Computed properties of Cs4I3Cl (Im-3m)

Cs4I3Cl was derived from CsCl (Pm-3m) by replacing 75% of the Cl by I in an ordered pattern.

Method
We optimised the atoms and lattice with plane-wave PBEsol in Quantum ESPRESSO, keeping the symmetry. We then ran the hybrid HSE06 (PySCF) and LAK (VASP) on the result.

Computing times, on virtual CPUs of a shared server
Method | k-points | One run
PBEsol (Quantum ESPRESSO) | 4×4×4 | 3.5 min on 1 CPU
LAK (VASP) | 4×4×4 | not given
HSE06 (PySCF) | 2×2×2 | not given
One run is the wall time to compute the 8-atom cell from scratch, at fixed geometry with those k-points, plus any analysis of its bands, orbitals and charges, which differs between methods.

A machine-learned potential finds that this structure, once disturbed, distorts and gains at least 17 meV per atom. Spin-orbit coupling is left out of the properties listed below, though the crystal holds I. The formation energy's elemental references include the I2 molecule.

Structure
data_Cs4I3Cl
_symmetry_space_group_name_H-M 'Im-3m'
_symmetry_Int_Tables_number 229
_cell_length_a 8.845
_cell_length_b 8.845
_cell_length_c 8.845
_cell_angle_alpha 90
_cell_angle_beta 90
_cell_angle_gamma 90
loop_
_atom_site_label
_atom_site_fract_x
_atom_site_fract_y
_atom_site_fract_z
I1 0 0 0.5
Cl1 0 0 0
Cs1 0.25 0.25 0.25

Cs has 2 Cl at 3.83 and 6 I at 3.83 Å.

Properties
Property | Method and value
Band gap (eV) | PBEsol gives 3.96, HSE06 gives 5.04, LAK gives 4.58
Formation energy (eV/atom) | PBEsol gives −1.760
Volume per atom (Å³) | PBEsol gives 43.25
Bulk modulus (GPa) | PBEsol gives 14

In PBEsol the gap is direct in this ordered cell; the valence edge is mainly I p.

Stability
At 0 K, PBEsol finds it unstable, with imaginary vibration at the zone centre (down to 26i cm⁻¹).